Orthorhombic Eu2Ni7In16 from first principles

The starting structure is that of Dy2Pt7In16 (Cmmm), with Dy replaced by Eu, and Pt replaced by Ni.

Method
VASP relaxed the atoms and the lattice in PBE+U, with PBE PAW potentials (Ni_pv, In_d, Eu), a 520 eV cutoff, Gaussian smearing of 0.1 eV, U = 6 eV on Eu f and 3×3×6 k-points along the computed cell's own vectors. The spins are collinear and spin–orbit coupling is left out, so no moment has an orbital part. An atom's moment is the part within a sphere round it, so the atoms' moments needn't add up to the cell's. In a test, a search of spin orders like the one below ended with antiparallel spins for three in four known antiferromagnets, and with parallel ones for seven in eight ferromagnets.

Computing times, on virtual CPUs of a shared server
Method | k-points | Work | Runs | Total CPU time
PBE+U (VASP) | 3×3×6 | 1 cell of 25 atoms, relaxed | 5 | 49 h
A total includes any relaxation, mostly from another method's geometry, and further runs for band edges, spin states, other properties or references, whose cells and meshes can differ.

The PBE+U formation energy is against the pure elements, each relaxed by the same method, and has no fitted corrections. In a test on known compounds, such values lay typically 0.05 eV per atom from measured enthalpies, and over 0.18 in one case of ten. It doesn't show whether the crystal is stable against other compounds.

Structure
The crystal is orthorhombic, Cmmm (No. 65), with a = 11.967 Å, b = 19.922 Å, c = 4.417 Å. These and the sites are of the conventional cell, and the computed one has 25 atoms.

Element | Site | Position | Spin moment in PBE+U (μB)
Ni | 2c | 0, 1/2, 1/2 | 0.00
Ni | 4j | 0, 0.2756, 1/2 | −0.01
Ni | 8p | 0.2288, 0.1165, 0 | 0.00
In | 4g | 0.3709, 0, 0 | 0.00
In | 8q | 0.3722, 0.1133, 1/2 | 0.00
In | 8p | 0.1293, 0.2769, 0 | 0.00
In | 8q | 0.1307, 0.1673, 1/2 | 0.00
In | 4i | 0, 0.0832, 0 | 0.01
Eu | 4h | 0.1662, 0, 1/2 | 6.73

Results
Net spin moment of the 25-atom cell: PBE+U gives 14.40 μB
Formation energy: PBE+U gives −0.188 eV/atom
Volume: PBE+U gives 21.06 Å³ per atom

In PBE+U the state given has parallel spins, and no gap or one of under 0.1 eV. Its spins started with sizes of 1.5 μB on Ni and 7 μB on Eu. The crystal was first relaxed from a start with the spin of Eu opposed to those of the 3d metals, and two other patterns of signs were then tried at that geometry. The first state is the one given. The nearest other had antiparallel spins that cancel, and lay 6 meV per atom of Eu above it. So small a difference leaves the true order open. The relaxation kept the symmetry of the atoms and their starting spins. Any distortions of under 0.02 Å were then averaged out.